Crystal record: RbAs4N3O6 (P6/mmm)

This crystal was derived from KAs4N3O6 (P6/mmm) by replacing K by Rb.

Method
The geometry is from r2SCAN+D3(BJ) (VASP, 520 eV cutoff) under symmetry constraints. Single-point runs followed with the hybrid HSE06+D3(BJ) (VASP). Values from rev-vdW-DF2 (VASP) follow a separate relaxation.

Computing times, on virtual CPUs of a shared Intel Xeon server
Method | k-points | One run
r2SCAN+D3(BJ) (VASP) | 6×6×3 | 3.9 min on 1 CPU
rev-vdW-DF2 (VASP) | 6×6×3 | 3.1 min on 1 CPU
DD-r2SCANH (VASP) | 3×3×2 | 3.1 min on 8 CPUs
HSE06+D3(BJ) (VASP) | 3×3×2 | 4.4 min on 8 CPUs
HSE06+BSE (VASP) | 7×7×3 | 24 min on 16 CPUs
One run is the wall time to compute the 14-atom cell from scratch, at fixed geometry with those k-points, plus any analysis of its bands, orbitals and charges, which differs between methods. One run of DD-r2SCANH (VASP) leaves out the run for its permittivity. Semilocal runs correct the energies, forces and stresses of HSE06+D3(BJ) (VASP) for a coarse k-mesh, and a single run's time leaves them out. The time of a method with +BSE in its name includes its semilocal bands and screening, but not the run whose gap it borrows.

Optical values are for the mean permittivity over polarisations, from direct transitions, broadened by 0.1 eV or more, and lack excitons, local fields and phonons. They have a k-mesh of their own (8×8×4), which can leave them a few per cent off. For HSE06+D3(BJ) they come from the transitions of r2SCAN+D3(BJ), all moved by the difference between the direct gaps, which can jump by a few tenths of an eV where that gap changes its k-point or its bands. The onset of absorption is not the band gap. In tests on known crystals, it was typically 23% too low in PBEsol and 8% too low in r2SCAN, but 9% too high with the hybrid HSE06. The HSE06+D3(BJ) k-mesh is coarse, which can put its gap about 0.05 eV off.

Structure
The crystal is hexagonal (P6/mmm). Its primitive cell in POSCAR format:
RbAs4N3O6
1.0
5.2389 0 0
-2.6194 4.537 0
0 0 9.5464
N O Rb As
3 6 1 4
Direct
0 0 0.5
0 0 0.3761
0 0 0.6239
0.5 0 0.1758
0.5 0 0.8242
0.5 0.5 0.1758
0.5 0.5 0.8242
0 0.5 0.1758
0 0.5 0.8242
0 0 0
0.3333 0.6667 0.2779
0.6667 0.3333 0.7221
0.6667 0.3333 0.2779
0.3333 0.6667 0.7221

Properties
Property | Method and value
Band gap (eV) | r2SCAN+D3(BJ) gives 3.36, HSE06+D3(BJ) gives 4.13, rev-vdW-DF2 gives 2.62
Formation energy (eV/atom) | r2SCAN+D3(BJ) gives −1.051, rev-vdW-DF2 gives −1.021
Volume per atom (Å³) | r2SCAN+D3(BJ) gives 16.21, rev-vdW-DF2 gives 16.70
Onset of strong absorption (10 per μm), in eV | r2SCAN+D3(BJ) gives 4.22, HSE06+D3(BJ) gives 4.97, rev-vdW-DF2 gives 3.72

In r2SCAN+D3(BJ) the gap is indirect; the valence edge is mainly N p. The hybrid DD-r2SCANH in the program VASP disagrees on the band gap, giving 5.42 eV. Excitons were added by the Bethe-Salpeter equation (HSE06+BSE, in VASP), on PBEsol bands moved rigidly to the gap of HSE06+D3(BJ). In tests, such excitons' binding energies lay up to 35% above those of published calculations. The ions are held still. In a polar crystal their screening weakens the real binding, at times severalfold if it is well under 1 eV. The equation's k-mesh and limited bands can put its refractive index 5% off, or 10% near the absorption edge. HSE06's gap is often 1 to 3 eV too narrow in a wide-gap crystal, and about 1 eV in a thin film, which puts the excitons too low by as much, and an index up to 15% too high. In HSE06+BSE, the lowest direct exciton's binding energy is 1.33 eV and the mean refractive index at 589 nm is 2.01. The binding energy counts from the smallest direct gap, and that exciton is dark or weak.

Stability
At 0 K, rev-vdW-DF2 finds no imaginary vibration at the zone centre.